Computed properties of Pb3Au2O5F2 (I4/mmm)

This crystal was derived from Ba3In2O5Cl2 (I4/mmm) by replacing Cl by F, then replacing Ba by Pb, then replacing In by Au.

The geometry is from PBEsol (420 eV cutoff) under symmetry constraints. Values from the machine-learned potential SevenNet-l3i5 follow a separate relaxation.

Computing times, on virtual CPUs of a shared Intel Xeon (Granite Rapids) server
Method | k-points | One run
PBEsol | 8×8×8 | 2 min on 1 CPU
r2SCAN | 8×8×8 | 2.8 min on 1 CPU
HSE06 | 5×5×5 | 2.9 min on 4 CPUs
SevenNet-l3i5 | n/a | under 1 s on 1 CPU
One run is the wall time to compute the 12-atom cell from scratch, at fixed geometry with those k-points, plus any analysis of its bands, orbitals and charges, which differs between methods.

A machine-learned potential finds that this structure, once disturbed, distorts and gains at least 143 meV per atom. The density of states is a broadened average over interpolated bands, and can be 20% or more from the value at the Fermi level itself.

Formation energy (eV/atom): PBEsol gives −0.790, SevenNet-l3i5 gives −0.778
Volume per atom (Å³): PBEsol gives 15.36, SevenNet-l3i5 gives 16.34
Density of states within 0.4 eV of E_F (states/eV per atom): PBEsol gives 0.14
Highest phonon at Γ (cm⁻¹): PBEsol gives 598, SevenNet-l3i5 gives 546

It has no band gap in PBEsol, and the states at the Fermi level are mainly Au d and O p.

At 0 K, PBEsol finds it unstable, with imaginary vibration at the zone centre (down to 129i cm⁻¹).

Tetragonal, I4/mmm (No. 139), with a = 4.138 Å, c = 21.528 Å
O 8g (0, 1/2, 0.1034), 2a (0, 0, 0)
F 4e (0, 0, 0.2071)
Au 4e (0, 0, 0.0977)
Pb 4e (0, 0, 0.3270), 2b (0, 0, 1/2)